Relaxed structures: Ta3TiVC5

A uniaxial stress strained Ta3TiVC5 along [001]. Positive strain is tensile. The atoms and the rest of the lattice relaxed, so that the only stress is the imposed one.

Ta3TiVC5 (I4mm), +0.75% uniaxial strain along [001], relaxed in PBE (VASP):
{"group": "I4mm", "cell": {"a": 3.114, "c": 22.136}, "sites": [["C", "2a", 0, 0, 0.0986], ["C", "2a", 0, 0, 0.2992], ["C", "2a", 0, 0, 0.5006], ["C", "2a", 0, 0, 0.6994], ["C", "2a", 0, 0, 0.9022], ["Ta", "2a", 0, 0, 0.4038], ["Ta", "2a", 0, 0, 0.5988], ["Ta", "2a", 0, 0, 0.7982], ["Ti", "2a", 0, 0, 0.1987], ["V", "2a", 0, 0, 0.0006]]}

Ta3TiVC5 (I4mm), +1.5% uniaxial strain along [001], relaxed in PBE (VASP):
{"group": "I4mm", "cell": {"a": 3.11, "c": 22.301}, "sites": [["C", "2a", 0, 0, 0.0986], ["C", "2a", 0, 0, 0.2993], ["C", "2a", 0, 0, 0.5006], ["C", "2a", 0, 0, 0.6994], ["C", "2a", 0, 0, 0.9022], ["Ta", "2a", 0, 0, 0.4041], ["Ta", "2a", 0, 0, 0.5987], ["Ta", "2a", 0, 0, 0.798], ["Ti", "2a", 0, 0, 0.1987], ["V", "2a", 0, 0, 0.0006]]}

Ta3TiVC5 (I4mm), +2.25% uniaxial strain along [001], relaxed in PBE (VASP):
{"group": "I4mm", "cell": {"a": 3.107, "c": 22.465}, "sites": [["C", "2a", 0, 0, 0.0986], ["C", "2a", 0, 0, 0.2994], ["C", "2a", 0, 0, 0.5006], ["C", "2a", 0, 0, 0.6993], ["C", "2a", 0, 0, 0.9021], ["Ta", "2a", 0, 0, 0.4044], ["Ta", "2a", 0, 0, 0.5985], ["Ta", "2a", 0, 0, 0.7978], ["Ti", "2a", 0, 0, 0.1986], ["V", "2a", 0, 0, 0.0006]]}

Ta3TiVC5 (I4mm), +2.25% uniaxial strain along [001], other dimensions held, relaxed in PBE (VASP):
{"group": "I4mm", "cell": {"a": 3.117, "c": 22.465}, "sites": [["C", "2a", 0, 0, 0.0986], ["C", "2a", 0, 0, 0.2994], ["C", "2a", 0, 0, 0.5006], ["C", "2a", 0, 0, 0.6994], ["C", "2a", 0, 0, 0.9021], ["Ta", "2a", 0, 0, 0.4044], ["Ta", "2a", 0, 0, 0.5985], ["Ta", "2a", 0, 0, 0.7978], ["Ti", "2a", 0, 0, 0.1986], ["V", "2a", 0, 0, 0.0006]]}
